Sc5RuN6 (P-3m1)

This crystal was modelled from Sc5TiN6 (P-3m1; itself made from ScN by substitution) by replacing Ti by Ru.

The geometry is from PBEsol (Quantum ESPRESSO, 45 Ry cutoff) under symmetry constraints. Values from the machine-learned potential PET-OMat-S and PBE (VASP) follow a separate relaxation.

Computing times, on virtual CPUs of a shared server
Method | k-points | One run
PBEsol (Quantum ESPRESSO) | 12×12×2 | 2.2 min on 8 CPUs
PBE (VASP) | 12×12×2 | not given
r2SCAN (VASP) | 12×12×2 | not given
PET-OMat-S | n/a | under 1 s on 1 CPU
One run is the wall time to compute the 12-atom cell from scratch, at fixed geometry with those k-points, plus any analysis of its bands, orbitals and charges, which differs between methods.

The density of states is a broadened average over interpolated bands, and can be 20% or more from the value at the Fermi level itself.

Property | PBEsol | PET-OMat-S | PBE
Formation energy (eV/atom) | −1.708 | −1.570 | −1.517
Volume per atom (Å³) | 10.76 | 11.15 | 11.14
Bulk modulus (GPa) | n/a | 208 | n/a
Density of states within 0.4 eV of E_F (states/eV per atom) | 0.28 | n/a | 0.29

It has no band gap in PBEsol, and the states at the Fermi level are mainly Ru d and N p.

At 0 K, PET-OMat-S finds it unstable, with imaginary vibration in a supercell of 48 atoms (down to 215i cm⁻¹).

The crystal is trigonal (P-3m1). Its primitive cell in extended XYZ format, in Å:
12
Lattice="3.166 0 0 -1.583 2.7418 0 0 0 14.8701" pbc="T T T"
N 0 0 3.574
N 1.583 0.914 1.046
N 0 1.828 13.824
N 0 0 11.296
N 1.583 0.914 8.723
N 0 1.828 6.147
Sc 1.583 0.914 4.86
Sc 0 1.828 2.287
Sc 1.583 0.914 12.583
Sc 0 1.828 10.01
Sc 0 0 7.435
Ru 0 0 0